Crystal record: Mg3Cu3Ge (R-3m)

Mg3Cu3Ge was modelled from Mg3Rh3Ge (R-3m) by replacing Rh by Cu.

Structure relaxed by r2SCAN in our DFT code. Relaxed separately: the hybrid HSE06 (our DFT code), PBEsol (our DFT code) and the machine-learned potential PET-MAD-S 1.6.

Computing times, on virtual CPUs of a shared AMD EPYC server
Method | k-points | One run
r2SCAN (our DFT code) | 8×8×8 | 54 s on 1 CPU
r2SCAN (GPAW) | 8×8×8 | not given
PBEsol (our DFT code) | 8×8×8 | 28 s on 1 CPU
mBEEF (VASP) | 8×8×8 | not given
HSE06 (our DFT code) | 7×7×7 | 50 s on 6 CPUs
PET-MAD-S 1.6 | n/a | under 1 s on 1 CPU
One run is the wall time to compute the 7-atom cell from scratch, at fixed geometry with those k-points, plus any analysis of its bands, orbitals and charges, which differs between methods.

HSE06 tends to make a metal's bands too wide and its moments too large, so a GGA is often nearer to measurement. The density of states is a broadened average over interpolated bands, and can be 20% or more from the value at the Fermi level itself.

Formation energy (eV/atom): r2SCAN gives 0.038, HSE06 gives 0.002, PBEsol gives 0.014, PET-MAD-S 1.6 gives 0.013
Volume per atom (Å³): r2SCAN gives 16.44, HSE06 gives 16.94, PBEsol gives 16.31, PET-MAD-S 1.6 gives 16.29
Bulk modulus (GPa): PBEsol gives 72, PET-MAD-S 1.6 gives 72
Density of states at E_F (states/eV per atom): r2SCAN gives 0.31, HSE06 gives 0.28, PBEsol gives 0.33
Highest phonon at Γ (cm⁻¹): HSE06 gives 329, PBEsol gives 344, PET-MAD-S 1.6 gives 354

It has no band gap in r2SCAN. It has none in HSE06 either.

At 0 K, PBEsol finds it unstable, with imaginary vibration at the zone centre (down to 48i cm⁻¹). In r2SCAN it is unstable against its elements.

The crystal is trigonal (R-3m). Its primitive cell in POSCAR format:
Mg3Cu3Ge
1.0
4.278 2.4699 1.8152
-4.278 2.4699 1.8152
0 -4.9398 1.8152
Mg Ge Cu
3 1 3
Direct
0 0 0.5
0.5 0 0
0 0.5 0
0.5 0.5 0.5
0.5 0.5 0
0 0.5 0.5
0.5 0 0.5